Relaxed structures: Sn3GeO8

In Sn3GeO8, one Sn atom in 6 (site 1 of 2) was replaced by V or Ga. All runs used one cell of 24 atoms, in which the atoms and the lattice relaxed.

V substituting for Sn (site 1 of 2) in Sn3GeO8 (Cmmm), 1 in 6, spin-polarized, relaxed in r2SCAN (VASP):
24
Lattice="0 6.5547 0 -6.5682 0 0 3.2841 -3.2774 6.2048" pbc="T T T"
Ge 0 0 0
Ge -3.284 3.277 0.022
O -3.284 1.329 0.093
O -3.284 5.225 0.093
O -5.265 0 1.448
O -1.303 0 1.448
O -4.531 3.277 1.445
O -2.037 3.277 1.445
V -3.284 0 1.51
Sn 0 3.277 1.51
O -3.284 -1.234 3.013
O -3.284 1.234 3.013
Sn 0 0 3.09
O 0 2.011 3.115
Sn -3.284 3.277 3.083
O 0 4.544 3.115
Sn -3.284 0 4.655
O -2.05 3.277 4.746
Sn 0 3.277 4.74
O 2.05 3.277 4.746
O -1.231 0 4.766
O 1.231 0 4.766
O -3.284 -1.377 6.195
O -3.284 1.377 6.195

V substituting for Sn (site 1 of 2) in Sn3GeO8 (Cmmm), 1 in 6, spin-polarized, relaxed in PBE (VASP):
24
Lattice="0 6.6441 0 -6.661 0 0 3.3305 -3.3221 6.2697" pbc="T T T"
Ge 0 0 0.005
Ge -3.33 3.322 0.023
O -3.33 1.33 0.108
O -3.33 5.314 0.108
O -5.342 0 1.466
V -3.33 0 1.525
O -1.319 0 1.466
O -4.591 3.322 1.461
O -2.07 3.322 1.461
Sn 0 3.322 1.525
O -3.33 -1.243 3.032
O -3.33 1.243 3.032
Sn 0 0 3.119
O 0 2.041 3.147
Sn -3.33 3.322 3.116
O 0 4.603 3.147
Sn -3.33 0 4.699
O -1.244 0 4.815
O 1.244 0 4.815
O -2.082 3.322 4.795
Sn 0 3.322 4.788
O 2.082 3.322 4.795
O -3.33 -1.388 6.259
O -3.33 1.388 6.259

Ga substituting for Sn (site 1 of 2) in Sn3GeO8 (Cmmm), 1 in 6, relaxed in r2SCAN (VASP):
24
Lattice="0 6.5698 0 -6.6159 0 0 3.3079 -3.2849 6.1952" pbc="T T T"
Ge 0 0 0.017
Ge -3.308 3.285 0.008
O -3.308 1.364 0.069
O -3.308 5.206 0.069
O -5.34 0 1.43
O -1.276 0 1.43
O -4.563 3.285 1.438
O -2.053 3.285 1.438
Ga -3.308 0 1.525
Sn 0 3.285 1.513
O -3.308 -1.26 3.035
O -3.308 1.26 3.035
Sn 0 0 3.07
O 0 2.021 3.118
Sn -3.308 3.285 3.087
O 0 4.549 3.118
Sn -3.308 0 4.626
Sn 0 3.285 4.748
O -1.241 0 4.751
O 1.241 0 4.751
O -2.065 3.285 4.755
O 2.065 3.285 4.755
O -3.308 -1.368 6.18
O -3.308 1.368 6.18

Ga substituting for Sn (site 1 of 2) in Sn3GeO8 (Cmmm), 1 in 6, relaxed in PBE (VASP):
24
Lattice="0 6.661 0 -6.7158 0 0 3.3579 -3.3305 6.2639" pbc="T T T"
Ge 0 0 0.02
Ge -3.358 3.33 0.007
O -3.358 1.374 0.069
O -3.358 5.287 0.069
O -5.428 0 1.448
O -1.288 0 1.448
Ga -3.358 0 1.543
O -4.627 3.33 1.455
O -2.089 3.33 1.455
Sn 0 3.33 1.531
O -3.358 -1.273 3.069
Sn 0 0 3.103
O -3.358 1.273 3.069
Sn -3.358 3.33 3.123
O 0 2.052 3.152
O 0 4.609 3.152
Sn -3.358 0 4.676
O -1.255 0 4.801
O 1.255 0 4.801
O -2.1 3.33 4.808
Sn 0 3.33 4.799
O 2.1 3.33 4.808
O -3.358 -1.378 6.248
O -3.358 1.378 6.248
